Relaxed structures: MoCrB8

Hydrostatic pressure was applied to MoCrB8. The atoms and the lattice relaxed at each pressure.

MoCrB8 (C2/m), at 3 GPa, relaxed in PBE (VASP):
{"group": "C2/m", "cell": {"a": 7.441, "b": 2.898, "c": 7.419, "beta": 98.36}, "sites": [["B", "4i", 0.0745, 0, 0.7231], ["B", "4i", 0.0752, 0.5, 0.2406], ["B", "4i", 0.2313, 0, 0.5705], ["B", "4i", 0.2328, 0.5, 0.0848], ["Cr", "2d", 0, 0.5, 0.5], ["Mo", "2a", 0, 0, 0]]}

MoCrB8 (C2/m), at 6 GPa, relaxed in PBE (VASP):
{"group": "C2/m", "cell": {"a": 7.42, "b": 2.885, "c": 7.397, "beta": 98.43}, "sites": [["B", "4i", 0.0745, 0, 0.7231], ["B", "4i", 0.0754, 0.5, 0.2407], ["B", "4i", 0.2312, 0, 0.5705], ["B", "4i", 0.233, 0.5, 0.085], ["Cr", "2d", 0, 0.5, 0.5], ["Mo", "2a", 0, 0, 0]]}

MoCrB8 (C2/m), at 9 GPa, relaxed in PBE (VASP):
{"group": "C2/m", "cell": {"a": 7.399, "b": 2.872, "c": 7.377, "beta": 98.49}, "sites": [["B", "4i", 0.0745, 0, 0.7231], ["B", "4i", 0.0756, 0.5, 0.2408], ["B", "4i", 0.2312, 0, 0.5706], ["B", "4i", 0.2331, 0.5, 0.0853], ["Cr", "2d", 0, 0.5, 0.5], ["Mo", "2a", 0, 0, 0]]}
